Relaxed structures: PdGaCl6

In PdGaCl6, every Ga atom was replaced by Al or In. Each began in the structure of PdGaCl6, and the atoms and the lattice relaxed within its symmetry.

PdAlCl6 (P-1), relaxed in PBEsol (VASP):
{"group": "P-1", "cell": {"a": 5.845, "b": 5.921, "c": 6.27, "alpha": 62.25, "beta": 89.6, "gamma": 62.1}, "sites": [["Al", "1f", 0.5, 0, 0.5], ["Cl", "2i", 0.0921, 0.1595, 0.2478], ["Cl", "2i", 0.2445, 0.1708, 0.7427], ["Cl", "2i", 0.427, 0.466, 0.2669], ["Pd", "1a", 0, 0, 0]]}

PdInCl6 (P-1), relaxed in PBEsol (VASP):
{"group": "P-1", "cell": {"a": 6.033, "b": 6.047, "c": 6.532, "alpha": 62.63, "beta": 64.81, "gamma": 62.18}, "sites": [["Cl", "2i", 0.0708, 0.401, 0.7593], ["Cl", "2i", 0.2321, 0.9366, 0.2423], ["Cl", "2i", 0.4121, 0.7544, 0.7497], ["In", "1h", 0.5, 0.5, 0.5], ["Pd", "1a", 0, 0, 0]]}

PdAlCl6 (P-1), held on the lattice of PdGaCl6, relaxed in r2SCAN (VASP):
{"group": "P-1", "cell": {"a": 5.96, "b": 5.987, "c": 6.417, "alpha": 62.21, "beta": 89.6, "gamma": 62.09}, "sites": [["Al", "1f", 0.5, 0, 0.5], ["Cl", "2i", 0.1004, 0.1528, 0.2472], ["Cl", "2i", 0.2446, 0.1643, 0.7426], ["Cl", "2i", 0.425, 0.4606, 0.27], ["Pd", "1a", 0, 0, 0]]}

PdAlCl6 (P-1), held on the lattice of PdGaCl6, relaxed in PBEsol (VASP):
{"group": "P-1", "cell": {"a": 5.91, "b": 5.94, "c": 6.352, "alpha": 62.13, "beta": 64.43, "gamma": 62.02}, "sites": [["Al", "1h", 0.5, 0.5, 0.5], ["Cl", "2i", 0.0967, 0.402, 0.7528], ["Cl", "2i", 0.2432, 0.9096, 0.2576], ["Cl", "2i", 0.4235, 0.7342, 0.7322], ["Pd", "1a", 0, 0, 0]]}
